Y6C3SeS2 (C2/m)

Y6C3SeS2 was built from Y2CS (R-3m) by replacing 33.3% of the S by Se in an ordered pattern.

Structure relaxed by r2SCAN in a DFT program. Relaxed separately: the hybrid HSE06 and PBEsol.

Computing times, on virtual CPUs of a shared AMD EPYC server
Method | k-points | One run
r2SCAN | 6×6×5 | 87 s on 1 CPU
PBEsol | 6×6×5 | 51 s on 1 CPU
HSE06 | 6×6×5 | 82 s on 6 CPUs
HISS | 6×6×5 | 82 s on 6 CPUs
One run is the wall time to compute the 12-atom cell from scratch, at fixed geometry with those k-points, plus any analysis of its bands, orbitals and charges, which differs between methods.

The formation energy's elemental references include diamond-cubic C and the S8 molecule. The density of states is a broadened average over interpolated bands, and can be 20% or more from the value at the Fermi level itself.

Monoclinic, C2/m (No. 12), with a = 6.475 Å, b = 11.214 Å, c = 6.777 Å, β = 108.6°
C 4g (0, 0.1672, 0), 2b (0, 1/2, 0)
Se 2c (0, 0, 1/2)
S 4h (0, 0.3336, 1/2)
Y 8j (0.234, 0.3310, 0.209), 4i (0.240, 0, 0.207)

Property | Method and value
Band gap (eV) | r2SCAN gives 0.13, HSE06 gives 0.43, PBEsol gives 0.00
Formation energy (eV/atom) | r2SCAN gives −1.546, HSE06 gives −1.459, PBEsol gives −1.328
Volume per atom (Å³) | r2SCAN gives 19.44, HSE06 gives 19.29, PBEsol gives 18.74
Bulk modulus (GPa) | PBEsol gives 109
Density of states within 0.4 eV of E_F (states/eV per atom) | PBEsol gives 0.17
Shear modulus (GPa) | PBEsol gives 77

The hybrid HISS in a DFT program disagrees on the band gap, giving 0.76 eV. r2SCAN+D3(BJ)-ATM+SOC in a DFT program has no result, as its electronic state failed the program's own checks.

At 0 K, r2SCAN finds no imaginary vibration at the zone centre. Its r2SCAN energy of mixing from Y2CS and Y2CSe in the R-3m structure is +5 meV/atom.